Crystal record: Ti3Ni2Si3Ge (Cm)

Ti3Ni2Si3Ge was derived from Hf3Ni2Si4 (C2/m) by replacing 25% of the Si by Ge in an ordered pattern, then replacing Hf by Ti.

How was it computed?
Structure relaxed by r2SCAN in our DFT code. Relaxed separately: the hybrid HSE06 (our DFT code), PBEsol (our DFT code) and the machine-learned potential PET-OMat-S.

Computing times, on virtual CPUs of a shared AMD EPYC server
Method | k-points | One run
r2SCAN (our DFT code) | 9×9×4 | 2 min on 1 CPU
r2SCAN (VASP) | 9×9×4 | not given
PBEsol (our DFT code) | 9×9×4 | 75 s on 1 CPU
r2SCAN+rVV10 (our DFT code) | 9×9×4 | 83 s on 1 CPU
r2SCAN-L (VASP) | 9×9×4 | not given
HSE06 (our DFT code) | 9×9×4 | 2.1 min on 6 CPUs
PET-OMat-S | n/a | under 1 s on 1 CPU
One run is the wall time to compute the 9-atom cell from scratch, at fixed geometry with those k-points, plus any analysis of its bands, orbitals and charges, which differs between methods.

The properties listed below are for a state with no moment on Ni. HSE06 tends to make a metal's bands too wide and its moments too large, so a GGA is often nearer to measurement. The density of states is a broadened average over interpolated bands, and can be 20% or more from the value at the Fermi level itself.

Where are the atoms?
Monoclinic, Cm (No. 8), with a = 9.284 Å, b = 3.885 Å, c = 7.407 Å, β = 111.8°
Ge 2a (0.913, 0, 0.590)
Si 2a (0.093, 0, 0.409), 2a (0.719, 0, 0.065), 2a (0.282, 0, 0.937)
Ni 2a (0.660, 0, 0.323), 2a (0.330, 0, 0.673)
Ti 2a (0.001, 0, 0.004), 2a (0.636, 0, 0.691), 2a (0.367, 0, 0.309)

What is known of its stability?
At 0 K, PET-OMat-S finds no imaginary vibration in a supercell of 72 atoms.

What does the calculation predict?
Property | Method and value
Formation energy (eV/atom) | r2SCAN gives −0.658, HSE06 gives −0.685, PBEsol gives −0.719, PET-OMat-S gives −0.631
Volume per atom (Å³) | r2SCAN gives 13.78, HSE06 gives 13.65, PBEsol gives 13.57, PET-OMat-S gives 14.00
Bulk modulus (GPa) | PET-OMat-S gives 149
Density of states at E_F (states/eV per atom) | r2SCAN gives 0.44, HSE06 gives 0.28, PBEsol gives 0.45

It has no band gap in r2SCAN, and the states at the Fermi level are mainly Ti d. It has none in HSE06 either.